Cubic KRbInAgCl6 from first principles

This crystal was derived from Cs2DyCuCl6 (Fm-3m) by replacing Cs by Rb, then replacing Dy by In, then making a 1 + 1 superlattice of Rb and K (111) planes, then replacing Cu by Ag.

VASP relaxed the cell in r2SCAN, with PBE PAW potentials (Cl, K_sv, Rb_sv, Ag, In_d), a 520 eV cutoff, Gaussian smearing of 0.02 eV. That geometry also served for the hybrid r2SCANh (VASP). A copy was also relaxed with PBEsol (VASP).

Computing times, on virtual CPUs of a shared Intel Xeon server
Method | k-points | One run
r2SCAN (VASP) | 5×5×5 | not given
r2SCAN (GPAW) | 5×5×5 | 3.5 min on 6 CPUs
PBEsol (VASP) | 5×5×5 | not given
mBJ (VASP) | 5×5×5 | not given
r2SCANh (VASP) | 3×3×3 | not given
One run is the wall time to compute the 10-atom cell from scratch, at fixed geometry with those k-points, plus any analysis of its bands, orbitals and charges, which differs between methods.

A machine-learned potential finds that this structure, once disturbed, distorts and gains at least 13 meV per atom.

The crystal is cubic (F-43m). Its primitive cell in extended XYZ format, in Å:
10
Lattice="7.343 0 0 -3.6715 6.3592 0 3.6715 -2.1197 5.9955" pbc="T T T"
Cl 5.56 3.21 4.539
Cl 3.671 4.3 1.456
Cl 1.783 1.03 1.456
Cl 1.783 3.21 4.539
Cl 5.56 1.03 1.456
Cl 3.671 -0.061 4.539
Ag 3.671 2.12 2.998
K 0 4.239 1.499
Rb 7.343 0 4.497
In 0 0 0

Method | Band gap (eV) | Formation energy (eV/atom) | Volume per atom (Å³) | Harmonic-mean electron mass (m_e)
r2SCAN | 1.52 | −1.600 | 28.00 | 0.297
r2SCANh | 2.27 | n/a | n/a | n/a
PBEsol | 0.76 | −1.375 | 27.21 | 0.261

In r2SCAN the gap is direct; the valence edge is mainly Ag d and Cl p; the conduction edge is mainly In s and Ag s. mBJ in the program VASP disagrees on the harmonic-mean electron mass, giving 0.406 m_e.

At 0 K, the machine-learned potential PET-OMat-S finds it unstable, with imaginary vibration at the zone centre (down to 54i cm⁻¹).